Relaxed structures: AlB5P6

Hydrostatic pressure was applied to AlB5P6. The atoms and the lattice relaxed at each pressure.

AlB5P6 (Amm2), at 0.5 GPa, relaxed in PBE+D3(BJ):
{"group": "Amm2", "cell": {"a": 6.727, "b": 3.275, "c": 17.483}, "sites": [["Al", "2a", 0, 0, 0.3389], ["B", "2a", 0, 0, 0.0095], ["B", "2a", 0, 0, 0.6592], ["B", "2b", 0.5, 0, 0.331], ["B", "2b", 0.5, 0, 0.6646], ["B", "2b", 0.5, 0, 0.9984], ["P", "2a", 0, 0, 0.1121], ["P", "2a", 0, 0, 0.4627], ["P", "2a", 0, 0, 0.7613], ["P", "2b", 0.5, 0, 0.2206], ["P", "2b", 0.5, 0, 0.5542], ["P", "2b", 0.5, 0, 0.8875]]}
